Relaxed structures: HfZrTiN3

In HfZrTiN3, every Ti atom was replaced by V or Ru. Each began in the structure of HfZrTiN3, and the atoms and the lattice relaxed within its symmetry.

HfZrTiN3 (P3m1), relaxed in mBEEF (VASP):
{"group": "P3m1", "cell": {"a": 3.145, "c": 7.661}, "sites": [["Hf", "1c", "2/3", "1/3", 0.6589], ["N", "1a", 0, 0, 0.4942], ["N", "1b", "1/3", "2/3", 0.8246], ["N", "1c", "2/3", "1/3", 0.1829], ["Ti", "1b", "1/3", "2/3", 0.331], ["Zr", "1a", 0, 0, 0.0084]]}

HfZrVN3 (P3m1), not the ground state, relaxed in mBEEF (VASP) (doubtful):
{"group": "P3m1", "cell": {"a": 3.149, "c": 7.469}, "sites": [["Hf", "1c", "2/3", "1/3", 0.6516], ["N", "1a", 0, 0, 0.493], ["N", "1b", "1/3", "2/3", 0.8266], ["N", "1c", "2/3", "1/3", 0.1844], ["V", "1b", "1/3", "2/3", 0.3283], ["Zr", "1a", 0, 0, 0.0161]]}

HfZrRuN3 (P3m1), relaxed in PBEsol (our DFT code):
{"group": "P3m1", "cell": {"a": 3.249, "c": 7.077}, "sites": [["Hf", "1c", "2/3", "1/3", 0.6466], ["N", "1a", 0, 0, 0.4792], ["N", "1b", "1/3", "2/3", 0.8287], ["N", "1c", "2/3", "1/3", 0.1961], ["Ru", "1b", "1/3", "2/3", 0.3311], ["Zr", "1a", 0, 0, 0.0183]]}

HfZrRuN3 (P3m1), relaxed in mBEEF (VASP):
{"group": "P3m1", "cell": {"a": 3.244, "c": 7.161}, "sites": [["Hf", "1c", "2/3", "1/3", 0.6466], ["N", "1a", 0, 0, 0.4877], ["N", "1b", "1/3", "2/3", 0.8269], ["N", "1c", "2/3", "1/3", 0.1918], ["Ru", "1b", "1/3", "2/3", 0.3306], ["Zr", "1a", 0, 0, 0.0163]]}

HfZrVN3 (P3m1), held on the lattice of HfZrTiN3, relaxed in r2SCAN (our DFT code):
{"group": "P3m1", "cell": {"a": 3.16, "c": 7.689}, "sites": [["Hf", "1c", "2/3", "1/3", 0.6527], ["N", "1a", 0, 0, 0.4913], ["N", "1b", "1/3", "2/3", 0.8269], ["N", "1c", "2/3", "1/3", 0.1855], ["V", "1b", "1/3", "2/3", 0.3291], ["Zr", "1a", 0, 0, 0.0145]]}

HfZrVN3 (P3m1), held on the lattice of HfZrTiN3, relaxed in PBEsol (our DFT code):
{"group": "P3m1", "cell": {"a": 3.138, "c": 7.64}, "sites": [["Hf", "1c", "2/3", "1/3", 0.6534], ["N", "1a", 0, 0, 0.4874], ["N", "1b", "1/3", "2/3", 0.8278], ["N", "1c", "2/3", "1/3", 0.1875], ["V", "1b", "1/3", "2/3", 0.3306], ["Zr", "1a", 0, 0, 0.0133]]}

HfZrVN3 (P3m1), held on the lattice of HfZrTiN3, relaxed in mBEEF (VASP):
{"group": "P3m1", "cell": {"a": 3.145, "c": 7.662}, "sites": [["Hf", "1c", "2/3", "1/3", 0.6528], ["N", "1a", 0, 0, 0.4938], ["N", "1b", "1/3", "2/3", 0.8259], ["N", "1c", "2/3", "1/3", 0.1846], ["V", "1b", "1/3", "2/3", 0.3285], ["Zr", "1a", 0, 0, 0.0144]]}
